Crystal record: NdFe4Co5Si4 (I4/mcm)

The starting structure is that of PrCo9Si4 (I4/mcm), with Pr replaced by Nd, and the Co on one of its sites replaced by Fe.

VASP relaxed the atoms and the lattice in PBE, with PBE PAW potentials (Si, Fe_pv, Co, Nd_3), a 520 eV cutoff, Gaussian smearing of 0.1 eV and 5×5×5 k-points along the computed cell's own vectors. The spins are collinear and spin–orbit coupling is left out, so no moment has an orbital part. An atom's moment is the part within a sphere round it, so the atoms' moments needn't add up to the cell's. In a test, such moments on V to Ni lay typically 0.2 to 0.4 μB from measured ordered moments.

Computing times, on virtual CPUs of a shared server
Method | k-points | Work | Runs | Total CPU time
PBE (VASP) | 5×5×5 | 1 cell of 28 atoms, relaxed | 2 | 2.7 h
A total includes any relaxation, mostly from another method's geometry, and further runs for band edges, spin states, other properties or references, whose cells and meshes can differ.

The 4f electrons of Nd are frozen in the core, as in Nd³⁺, so no computed moment includes theirs. By Hund's rules the free ion has 3.27 μB, from spin and orbit together, and a crystal's field can lower that. The PBE formation energy is against the pure elements, each relaxed by the same method, and has no fitted corrections. In a test on known compounds, such values lay typically 0.05 eV per atom from measured enthalpies, and over 0.18 in one case of ten. It doesn't show whether the crystal is stable against other compounds.

The crystal is tetragonal, I4/mcm (No. 140), with a = 7.821 Å, c = 11.375 Å. These and the sites are of the conventional cell, and the computed one has 28 atoms.

Element | Site | Position | Spin moment in PBE, without the 4f electrons of Nd (μB)
Si | 16l | 0.1723, 0.3277, 0.1179 | −0.05
Fe | 16l | 0.3761, 0.1239, 0.1811 | 1.44
Co | 16k | 0.2001, 0.0684, 0 | 0.78
Co | 4d | 0, 1/2, 0 | 0.28
Nd | 4a | 0, 0, 1/4 | −0.12

Property | Method and value
Net spin moment of the 28-atom cell, without the 4f electrons of Nd | PBE gives 16.86 μB
Formation energy | PBE gives −0.410 eV/atom
Volume | PBE gives 12.43 Å³ per atom

In PBE the state given has parallel spins, and no gap or one of under 0.1 eV. Its spins started with sizes of 3 μB on Fe and 2.5 μB on Co. The crystal was relaxed from a start with parallel spins. No other order was tried, so the true one is left open. The relaxation kept the symmetry of the atoms and their starting spins. Any distortions of under 0.02 Å were then averaged out.